Relaxed structures: CdBeSSe

Biaxial strain was applied to CdBeSSe in the (001) plane. Positive strain is tensile. Indices refer to the conventional cell of the ordered crystal (Pmn21). The atoms and the rest of the lattice relaxed, so that the only stress is the imposed one.

CdBeSSe (Pmn21), +0.8% biaxial strain in the (001) plane, relaxed in r2SCAN:
{"group": "Pmn2_1", "cell": {"a": 3.883, "b": 6.914, "c": 6.284}, "sites": [["Be", "2a", 0, 0.4125, 0.5093], ["Cd", "2a", 0, 0.0955, 0.9966], ["S", "2a", 0, 0.1218, 0.5946], ["Se", "2a", 0, 0.4506, 0.1477]]}

CdBeSSe (Pmn21), +0.8% biaxial strain in the (001) plane, relaxed in PBEsol:
{"group": "Pmn2_1", "cell": {"a": 3.852, "b": 6.846, "c": 6.24}, "sites": [["Be", "2a", 0, 0.414, 0.5094], ["Cd", "2a", 0, 0.0946, 0.9961], ["S", "2a", 0, 0.1217, 0.5953], ["Se", "2a", 0, 0.4505, 0.1475]]}

CdBeSSe (Pmn21), +1.6% biaxial strain in the (001) plane, relaxed in r2SCAN:
{"group": "Pmn2_1", "cell": {"a": 3.914, "b": 6.969, "c": 6.249}, "sites": [["Be", "2a", 0, 0.412, 0.5088], ["Cd", "2a", 0, 0.0948, 0.9994], ["S", "2a", 0, 0.122, 0.5939], ["Se", "2a", 0, 0.4506, 0.1462]]}

CdBeSSe (Pmn21), +1.6% biaxial strain in the (001) plane, relaxed in PBEsol:
{"group": "Pmn2_1", "cell": {"a": 3.883, "b": 6.901, "c": 6.206}, "sites": [["Be", "2a", 0, 0.4135, 0.5091], ["Cd", "2a", 0, 0.0938, 0.9987], ["S", "2a", 0, 0.1219, 0.5946], ["Se", "2a", 0, 0.4504, 0.1459]]}

CdBeSSe (Pmn21), +2.4% biaxial strain in the (001) plane, relaxed in r2SCAN:
{"group": "Pmn2_1", "cell": {"a": 3.945, "b": 7.024, "c": 6.215}, "sites": [["Be", "2a", 0, 0.4115, 0.5083], ["Cd", "2a", 0, 0.0941, 0.002], ["S", "2a", 0, 0.1222, 0.5932], ["Se", "2a", 0, 0.4505, 0.1447]]}

CdBeSSe (Pmn21), +2.4% biaxial strain in the (001) plane, relaxed in PBEsol:
{"group": "Pmn2_1", "cell": {"a": 3.913, "b": 6.955, "c": 6.171}, "sites": [["Be", "2a", 0, 0.413, 0.509], ["Cd", "2a", 0, 0.0931, 0.0011], ["S", "2a", 0, 0.122, 0.5938], ["Se", "2a", 0, 0.4504, 0.1444]]}

CdBeSSe (Pmn21), +2.4% biaxial strain in the (001) plane, other dimensions held, relaxed in r2SCAN:
{"group": "Pmn2_1", "cell": {"a": 3.945, "b": 7.024, "c": 6.32}, "sites": [["Be", "2a", 0, 0.4115, 0.5088], ["Cd", "2a", 0, 0.0936, 0.9982], ["S", "2a", 0, 0.122, 0.5949], ["Se", "2a", 0, 0.4491, 0.1463]]}

CdBeSSe (Pmn21), +2.4% biaxial strain in the (001) plane, other dimensions held, relaxed in PBEsol:
{"group": "Pmn2_1", "cell": {"a": 3.913, "b": 6.955, "c": 6.276}, "sites": [["Be", "2a", 0, 0.413, 0.5092], ["Cd", "2a", 0, 0.0926, 0.9975], ["S", "2a", 0, 0.1219, 0.5956], ["Se", "2a", 0, 0.449, 0.1459]]}
